NaVSe2O8 (C2/m)

The starting structure is that of NaCrS2O8 (C2/m), with Cr replaced by V, and S replaced by Se.

VASP relaxed the atoms and the lattice in PBE+U, with PBE PAW potentials (O, Na_pv, V_pv, Se), a 520 eV cutoff, Gaussian smearing of 0.05 eV, U = 3.25 eV on V d and 4×3×4 k-points along the computed cell's own vectors. r2SCAN was run once at that geometry, with no U, from the same starting spins. The spins are collinear and spin–orbit coupling is left out, so no moment has an orbital part. An atom's moment is the part within a sphere round it, so the atoms' moments needn't add up to the cell's. In a test, such moments on V to Ni lay typically 0.2 to 0.4 μB from measured ordered moments. In a test, a search of spin orders like the one below ended with antiparallel spins for three in four known antiferromagnets, and with parallel ones for seven in eight ferromagnets.

Computing times, on virtual CPUs of a shared server
Method | k-points | Work | Runs | Total CPU time
PBE+U (VASP) | 4×3×4 | 1 cell of 24 atoms, relaxed | 9 | 3.9 h
r2SCAN (VASP) | 4×3×4 | 1 cell of 24 atoms, fixed geometry | 1 | 70 min
A total includes any relaxation, mostly from another method's geometry, and further runs for band edges, spin states, other properties or references, whose cells and meshes can differ.

The PBE+U formation energy is against the pure elements, each relaxed by the same method but with no U on V. It includes the fitted corrections of Wang et al. (2021) that the Materials Project uses: −0.687 eV for each O and −1.700 eV for each V. In a test on known compounds, such values lay typically 0.05 eV per atom from measured enthalpies, and over 0.18 in one case of ten. It doesn't show whether the crystal is stable against other compounds.

The crystal is monoclinic (C2/m). Its 24-atom cell in JSON:
{"lattice_angstrom": [[0.0, -5.5046, 0.0], [8.5507, 0.0, 0.2649], [-4.4401, -2.7523, 7.2298]], "species": ["O", "O", "O", "O", "O", "O", "O", "O", "O", "O", "O", "O", "O", "O", "O", "O", "Na", "Na", "V", "V", "Se", "Se", "Se", "Se"], "fractional": [[0.7906, 0.4818, 0.4189], [0.7094, 0.0182, 0.5811], [0.6515, 0.5753, 0.2021], [0.8485, 0.9247, 0.7979], [0.3536, 0.9247, 0.7979], [0.1464, 0.5753, 0.2021], [0.9805, 0.256, 0.039], [0.5195, 0.244, 0.961], [0.2905, 0.9818, 0.4189], [0.2094, 0.5182, 0.5811], [0.1515, 0.0753, 0.2021], [0.3485, 0.4247, 0.7979], [0.8536, 0.4247, 0.7979], [0.6464, 0.0753, 0.2021], [0.4805, 0.756, 0.039], [0.0195, 0.744, 0.961], [0.75, 0.25, 0.5], [0.25, 0.75, 0.5], [0.0, 0.0, 0.0], [0.5, 0.5, 0.0], [0.8909, 0.4639, 0.2182], [0.6091, 0.0361, 0.7818], [0.3909, 0.9639, 0.2182], [0.1091, 0.5361, 0.7818]]}

Spin moments in μB, in the same order of atoms:
PBE+U: 0.00 0.00 0.01 −0.01 −0.01 0.01 0.00 0.00 0.00 0.00 −0.01 0.01 0.01 −0.01 0.00 0.00 0.00 0.00 1.87 −1.87 −0.01 0.01 0.01 −0.01
r2SCAN: 0.00 0.00 0.01 −0.01 −0.01 0.01 0.00 0.00 0.00 0.00 −0.01 0.01 0.01 −0.01 0.00 0.00 0.00 0.00 1.82 −1.82 −0.01 0.01 0.01 −0.01

Net spin moment of the 24-atom cell: PBE+U gives 0.00 μB, r2SCAN gives 0.00 μB
Formation energy: PBE+U gives −1.616 eV/atom
Volume: PBE+U gives 14.45 Å³ per atom

In PBE+U the state given has antiparallel spins that cancel, and a gap at the computed k-points. Its spins started with sizes of 3 μB on V. The cell was doubled to hold this order. The crystal was first relaxed from a start with parallel spins, and two other patterns of signs were then tried at that geometry. The lower lay 2 meV per atom of V below the first state, so it was relaxed in its turn and is the one given. The first had parallel spins, with a net moment of 4.00 μB for this cell. So small a difference leaves the true order open. The relaxation kept the symmetry of the atoms and their starting spins. Any distortions of under 0.02 Å were then averaged out.